Relaxed structures: Cu4In3AlO8

In Cu4In3AlO8, every Al atom was replaced by Sc or Ga. Each began in the structure of Cu4In3AlO8, and the atoms and the lattice relaxed within its symmetry.

Cu4In3AlO8 (C2/m), relaxed in LDA (CP2K):
{"group": "C2/m", "cell": {"a": 11.533, "b": 3.158, "c": 11.113, "beta": 98.5}, "sites": [["Al", "2d", 0, 0.5, 0.5], ["Cu", "4i", 0.2487, 0, 0.5991], ["Cu", "4i", 0.2497, 0.5, 0.87], ["In", "2b", 0, 0.5, 0], ["In", "4i", 0.0001, 0, 0.2618], ["O", "4i", 0.0872, 0, 0.5792], ["O", "4i", 0.0888, 0.5, 0.3713], ["O", "4i", 0.0918, 0.5, 0.8429], ["O", "4i", 0.0924, 0, 0.1046]]}

Cu4In3ScO8 (C2/m), relaxed in PBEsol (VASP):
{"group": "C2/m", "cell": {"a": 11.652, "b": 3.282, "c": 11.4, "beta": 99.54}, "sites": [["Cu", "4i", 0.2476, 0, 0.6174], ["Cu", "4i", 0.2488, 0.5, 0.8739], ["In", "2b", 0, 0.5, 0], ["In", "4i", 0.0022, 0, 0.2531], ["O", "4i", 0.0891, 0, 0.5932], ["O", "4i", 0.0904, 0.5, 0.8465], ["O", "4i", 0.0928, 0, 0.0997], ["O", "4i", 0.0933, 0.5, 0.3547], ["Sc", "2d", 0, 0.5, 0.5]]}

Cu4In3ScO8 (C2/m), relaxed in LDA (CP2K):
{"group": "C2/m", "cell": {"a": 11.576, "b": 3.258, "c": 11.316, "beta": 99.47}, "sites": [["Cu", "4i", 0.2476, 0, 0.6146], ["Cu", "4i", 0.2489, 0.5, 0.8742], ["In", "2b", 0, 0.5, 0], ["In", "4i", 0.0021, 0, 0.2538], ["O", "4i", 0.0888, 0, 0.5919], ["O", "4i", 0.0904, 0.5, 0.8461], ["O", "4i", 0.0926, 0, 0.1], ["O", "4i", 0.0931, 0.5, 0.3557], ["Sc", "2d", 0, 0.5, 0.5]]}

Cu4In3GaO8 (C2/m), relaxed in LDA (CP2K):
{"group": "C2/m", "cell": {"a": 11.585, "b": 3.201, "c": 11.15, "beta": 98.81}, "sites": [["Cu", "4i", 0.2492, 0, 0.6027], ["Cu", "4i", 0.2499, 0, 0.1282], ["Ga", "2d", 0, 0.5, 0.5], ["In", "2b", 0, 0.5, 0], ["In", "4i", 0.0005, 0, 0.741], ["O", "4i", 0.0894, 0, 0.584], ["O", "4i", 0.0902, 0.5, 0.3646], ["O", "4i", 0.092, 0, 0.1032], ["O", "4i", 0.0922, 0.5, 0.8443]]}

Cu4In3ScO8 (C2/m), held on the lattice of Cu4In3AlO8, relaxed in PBEsol (VASP):
{"group": "C2/m", "cell": {"a": 11.605, "b": 3.181, "c": 11.178, "beta": 98.62}, "sites": [["Cu", "4i", 0.2472, 0, 0.6165], ["Cu", "4i", 0.2484, 0.5, 0.8743], ["In", "2b", 0, 0.5, 0], ["In", "4i", 0.003, 0, 0.2533], ["O", "4i", 0.0899, 0, 0.5927], ["O", "4i", 0.0913, 0.5, 0.8458], ["O", "4i", 0.0946, 0, 0.0991], ["O", "4i", 0.0952, 0.5, 0.3545], ["Sc", "2d", 0, 0.5, 0.5]]}

Cu4In3ScO8 (C2/m), held on the lattice of Cu4In3AlO8, relaxed in LDA (CP2K):
{"group": "C2/m", "cell": {"a": 11.533, "b": 3.158, "c": 11.113, "beta": 98.5}, "sites": [["Cu", "4i", 0.247, 0, 0.6133], ["Cu", "4i", 0.2484, 0.5, 0.8749], ["In", "2b", 0, 0.5, 0], ["In", "4i", 0.003, 0, 0.254], ["O", "4i", 0.0896, 0, 0.5914], ["O", "4i", 0.0913, 0.5, 0.8454], ["O", "4i", 0.0944, 0, 0.0993], ["O", "4i", 0.0952, 0.5, 0.3554], ["Sc", "2d", 0, 0.5, 0.5]]}
